Relaxed structures: Mg3Zn2CdS3Se3

A uniaxial stress strained Mg3Zn2CdS3Se3 along [0001]. Positive strain is tensile. The atoms and the rest of the lattice relaxed, so that the only stress is the imposed one.

Mg3Zn2CdS3Se3 (P31m), relaxed in r2SCAN+D4:
{"group": "P31m", "cell": {"a": 7.033, "c": 6.567}, "sites": [["Cd", "1a", 0, 0, 0.0055], ["Mg", "3c", 0, 0.3376, 0.4848], ["S", "1a", 0, 0, 0.3945], ["S", "2b", "1/3", "2/3", 0.3679], ["Se", "3c", 0, 0.3546, 0.8778], ["Zn", "2b", "1/3", "2/3", 0.0132]]}

Mg3Zn2CdS3Se3 (P31m), -2.4% uniaxial strain along [0001], relaxed in PBEsol:
{"group": "P31m", "cell": {"a": 7.081, "c": 6.398}, "sites": [["Cd", "1a", 0, 0, 0.0003], ["Mg", "3c", 0, 0.3368, 0.4799], ["S", "1a", 0, 0, 0.3964], ["S", "2b", "1/3", "2/3", 0.3724], ["Se", "3c", 0, 0.3542, 0.8818], ["Zn", "2b", "1/3", "2/3", 0.0117]]}

Mg3Zn2CdS3Se3 (P31m), -1.2% uniaxial strain along [0001], relaxed in PBEsol:
{"group": "P31m", "cell": {"a": 7.055, "c": 6.477}, "sites": [["Cd", "1a", 0, 0, 0.997], ["Mg", "3c", 0, 0.6629, 0.5178], ["S", "1a", 0, 0, 0.6055], ["S", "2b", "1/3", "2/3", 0.6303], ["Se", "3c", 0, 0.6459, 0.1195], ["Zn", "2b", "1/3", "2/3", 0.9875]]}

Mg3Zn2CdS3Se3 (P31m), +1.2% uniaxial strain along [0001], relaxed in PBEsol:
{"group": "P31m", "cell": {"a": 7.006, "c": 6.634}, "sites": [["Cd", "1a", 0, 0, 0.008], ["Mg", "3c", 0, 0.3377, 0.4861], ["S", "1a", 0, 0, 0.3911], ["S", "2b", "1/3", "2/3", 0.3649], ["Se", "3c", 0, 0.3538, 0.8782], ["Zn", "2b", "1/3", "2/3", 0.0141]]}

Mg3Zn2CdS3Se3 (P31m), +2.4% uniaxial strain along [0001], relaxed in PBEsol:
{"group": "P31m", "cell": {"a": 6.983, "c": 6.713}, "sites": [["Cd", "1a", 0, 0, 0.0103], ["Mg", "3c", 0, 0.338, 0.4877], ["S", "1a", 0, 0, 0.3896], ["S", "2b", "1/3", "2/3", 0.3629], ["Se", "3c", 0, 0.3536, 0.8772], ["Zn", "2b", "1/3", "2/3", 0.0148]]}

Mg3Zn2CdS3Se3 (P31m), +2.4% uniaxial strain along [0001], relaxed in r2SCAN+D4:
{"group": "P31m", "cell": {"a": 6.987, "c": 6.725}, "sites": [["Cd", "1a", 0, 0, 0.9894], ["Mg", "3c", 0, 0.6618, 0.5119], ["S", "1a", 0, 0, 0.6082], ["S", "2b", "1/3", "2/3", 0.6363], ["Se", "3c", 0, 0.6459, 0.1244], ["Zn", "2b", "1/3", "2/3", 0.9854]]}

Mg3Zn2CdS3Se3 (P31m), +2.4% uniaxial strain along [0001], other dimensions held, relaxed in PBEsol:
{"group": "P31m", "cell": {"a": 7.03, "c": 6.713}, "sites": [["Cd", "1a", 0, 0, 0.9907], ["Mg", "3c", 0, 0.6622, 0.5131], ["S", "1a", 0, 0, 0.61], ["S", "2b", "1/3", "2/3", 0.6364], ["Se", "3c", 0, 0.6465, 0.1219], ["Zn", "2b", "1/3", "2/3", 0.9856]]}
